FeRu3Zn12 (Amm2)

FeRu3Zn12 was derived from RuZn3 (I4/mmm) by replacing 25% of the Ru by Fe in an ordered pattern.

Method
The DFT code relaxed the cell in PBEsol, with the DFT code's soft PAW datasets, plane waves to 420 eV, Gaussian smearing of 0.1 eV. That geometry also served for the hybrid HSE06. A copy was also relaxed with the machine-learned potential PET-OMat-S.

Computing times, on virtual CPUs of a shared AMD EPYC server
Method | k-points | One run
PBEsol | 6×6×6 | 2.9 min on 2 CPUs
r2SCAN | 6×6×6 | 2.6 min on 2 CPUs
HSE06 | 6×6×6 | 3 min on 16 CPUs
HSE12s | 6×6×6 | 3.7 min on 16 CPUs
PET-OMat-S | n/a | under 1 s on 1 CPU
PBEsol+DMFT (w2dynamics) | 6×8×8 | not given
One run is the wall time to compute the 16-atom cell from scratch, at fixed geometry with those k-points, plus any analysis of its bands, orbitals and charges, which differs between methods. DMFT's k-points and times are for primitive cells, which can have fewer atoms, and one run covers its bands and all the iterations of its loop.

HSE06 tends to make a metal's bands too wide and its moments too large, so a GGA is often nearer to measurement. The spins were started parallel, and another order may lie lower.

Properties
Property | PBEsol | HSE06 | PET-OMat-S
Formation energy (eV/atom) | −0.104 | n/a | −0.105
Spin moment per atom (μB) | 0.12 | 0.25 | n/a
Volume per atom (Å³) | 13.14 | n/a | 13.86
Bulk modulus (GPa) | n/a | n/a | 130

It has no band gap in PBEsol. It has none in HSE06 or HSE12s either. Dynamical mean-field theory (PBEsol+DMFT in w2dynamics; U = 6.6 eV and J = 0.82 eV on Fe d; U = 4.7 eV and J = 0.62 eV on Ru d) describes the paramagnet at 600 K. Such results depend on U and J. The paramagnet is a metal whose carriers scatter off the localised d electrons of Fe, so no mass enhancement is given. It has unscreened d moments of up to 1.7 μB.

Stability
At 0 K, PET-OMat-S finds no imaginary vibration in a supercell of 64 atoms. Its PBEsol energy of mixing from RuZn3 and FeZn3 in the I4/mmm structure is −3 meV/atom.

Structure
The crystal is orthorhombic (Amm2). Its primitive cell in POSCAR format:
FeRu3Zn12
1.0
3.704 3.704 0
3.7028 -3.7028 0
1.852 1.852 -7.6627
Zn Fe Ru
12 1 3
Direct
0.7529 0.2474 0.9983
0.2489 0.7526 0.9983
0.7529 0.7526 0.9983
0.2489 0.2474 0.9983
0.9996 0.2497 0.5015
0.4989 0.7503 0.5015
0.4989 0.2497 0.5015
0.9996 0.7503 0.5015
0.3706 0 0.2587
0.8717 0.5 0.2565
0.1287 0.5 0.7426
0.6288 0 0.7424
0.1195 0 0.7609
0.6168 0.5 0.7664
0.3819 0.5 0.2362
0.8814 0 0.2372